Trigonal Li2Nb2Se3S from first principles

The starting structure is a calculated one from the Open Quantum Materials Database.

Structure relaxed by r2SCAN in our DFT code. Also run on that structure: the hybrid HSE06 (VASP). Relaxed separately: PBEsol (our DFT code).

Computing times, on virtual CPUs of a shared AMD EPYC server
Method | k-points | One run
r2SCAN (our DFT code) | 9×9×2 | 42 s on 1 CPU
r2SCAN (VASP) | 9×9×2 | not given
PBEsol (our DFT code) | 9×9×2 | 20 s on 1 CPU
r2SCAN+D3(BJ)-ATM (our DFT code) | 9×9×2 | 20 s on 1 CPU
HISS (our DFT code) | 7×7×2 | 81 s on 2 CPUs
HSE06 (VASP) | 5×5×1 | not given
One run is the wall time to compute the 8-atom cell from scratch, at fixed geometry with those k-points, plus any analysis of its bands, orbitals and charges, which differs between methods. Semilocal runs correct the energies, forces and stresses of HISS (our DFT code) for a coarse k-mesh, and a single run's time leaves them out.

The formation energy's elemental references include the S8 molecule.

Property | Method and value
Band gap (eV) | r2SCAN gives 0.74, HSE06 gives 1.04, PBEsol gives 0.57
Formation energy (eV/atom) | r2SCAN gives −1.308, PBEsol gives −1.207
Volume per atom (Å³) | r2SCAN gives 17.62, PBEsol gives 17.06
Bulk modulus (GPa) | PBEsol gives 76
Harmonic-mean electron mass (m_e) | r2SCAN gives 0.562, PBEsol gives 0.502
Harmonic-mean hole mass (m_e) | r2SCAN gives 0.62, PBEsol gives 0.65

In r2SCAN the gap is indirect; the valence edge is mainly Nb d; the conduction edge is mainly Nb d.

At 0 K, PBEsol finds no imaginary vibration at the zone centre.

The crystal is trigonal (P3m1). Its primitive cell in JSON:
{"lattice_angstrom": [[1.7413, -3.016, 0.0], [-3.4826, 0.0, 0.0], [0.0, 0.0, -13.4186]], "species": ["Li", "Li", "S", "Se", "Se", "Se", "Nb", "Nb"], "fractional": [[0.0, 0.0, 0.0011], [0.0, 0.0, 0.5099], [0.6667, 0.3333, 0.8816], [0.3333, 0.6667, 0.3822], [0.3333, 0.6667, 0.1332], [0.6667, 0.3333, 0.6423], [0.0, 0.0, 0.7674], [0.0, 0.0, 0.2576]]}